Crystal record: Al2Sn2Se3S (Fmm2)

Al2Sn2Se3S was built from AlSnS2 (I4/mcm) by replacing 75% of the S by Se in an ordered pattern.

We optimised the atoms and lattice with plane-wave r2SCAN in our DFT code, keeping the symmetry. For comparison we relaxed it with PBEsol (our DFT code), the machine-learned potential MACE-MPA-0 and AM05 (VASP).

Computing times, on virtual CPUs of a shared AMD EPYC server
Method | k-points | One run
r2SCAN (our DFT code) | 7×7×7 | 2.1 min on 1 CPU
PBEsol (our DFT code) | 7×7×7 | 72 s on 1 CPU
AM05 (VASP) | 7×7×7 | not given
revTPSS (VASP) | 7×7×7 | not given
HSE06 (our DFT code) | 6×6×6 | 92 s on 6 CPUs
MACE-MPA-0 | n/a | under 1 s on 1 CPU
One run is the wall time to compute the 8-atom cell from scratch, at fixed geometry with those k-points, plus any analysis of its bands, orbitals and charges, which differs between methods.

The formation energy's elemental references include the S8 molecule. The density of states is a broadened average over interpolated bands, and can be 20% or more from the value at the Fermi level itself.

The crystal is orthorhombic (Fmm2). Its primitive cell in fractional coordinates:
a, b, c = 6.389, 6.389, 6.708 Å; α, β, γ = 102.98°, 102.98°, 121.9°
Al 0.2489 0.7489 0.5039
Al 0.7551 0.2551 0.5039
S 0.1429 0.6429 0.7858
Se 0.8439 0.3439 0.1877
Se 0.6684 0.8414 0.5098
Se 0.3414 0.1684 0.5098
Sn 0.4946 0.5049 0.9995
Sn 0.0049 0.9946 0.9995

Property | Method and value
Formation energy (eV/atom) | r2SCAN gives −0.709, PBEsol gives −0.625, MACE-MPA-0 gives −0.668
Volume per atom (Å³) | r2SCAN gives 25.77, PBEsol gives 24.79, MACE-MPA-0 gives 25.88, AM05 gives 25.17
Bulk modulus (GPa) | PBEsol gives 40, MACE-MPA-0 gives 34
Density of states within 0.4 eV of E_F (states/eV per atom) | r2SCAN gives 0.27, PBEsol gives 0.27, AM05 gives 0.28
Shear modulus (GPa) | PBEsol gives 17, MACE-MPA-0 gives 21
Debye temperature from elasticity (K) | PBEsol gives 220, MACE-MPA-0 gives 240

It has no band gap in r2SCAN, and the states at the Fermi level are mainly Sn p. It has none in HSE06 either. TM in the program VASP has no result, as its relaxation didn't settle in 14 steps.

At 0 K, r2SCAN finds no imaginary vibration at the zone centre.